Crystal record: Cs6NiCdO2 (P-6m2)

The starting structure is that of Cs3AuO (P6_3/mmc), with Au replaced by equal parts of Ni and Cd in one ordered arrangement.

Method
The geometry is from PBE (VASP, 520 eV cutoff) under symmetry constraints. Values from the machine-learned potential MACE-MPA-0 follow a separate relaxation.

Computing times, on virtual CPUs of a shared server
Method | k-points | One run
PBE (VASP) | 3×3×3 | not given
r2SCAN (GPAW) | 3×3×3 | 22 min on 6 CPUs
MACE-MPA-0 | n/a | under 1 s on 1 CPU
One run is the wall time to compute the 10-atom cell from scratch, at fixed geometry with those k-points, plus any analysis of its bands, orbitals and charges, which differs between methods.

The spins were started parallel, and another order may lie lower.

Structure
{"space_group": "P-6m2 (No. 187)", "abc_angstrom": [8.402, 8.402, 7.294], "angles": [90, 90, 120], "sites": [["O", "2g", 0, 0, 0.25], ["Ni", "1d", 0.3333, 0.6667, 0.5], ["Cd", "1e", 0.6667, 0.3333, 0], ["Cs", "3j", 0.1523, 0.3046, 0], ["Cs", "3k", 0.3002, 0.1501, 0.5]]}

Stability
At 0 K, MACE-MPA-0 finds it unstable, with imaginary vibration at the zone centre (down to 27i cm⁻¹).

Properties
Property | PBE | MACE-MPA-0
Formation energy (eV/atom) | −0.368 | n/a
Spin moment per atom (μB) | 0.01 | n/a
Volume per atom (Å³) | 44.59 | 49.16

It has no band gap in PBE.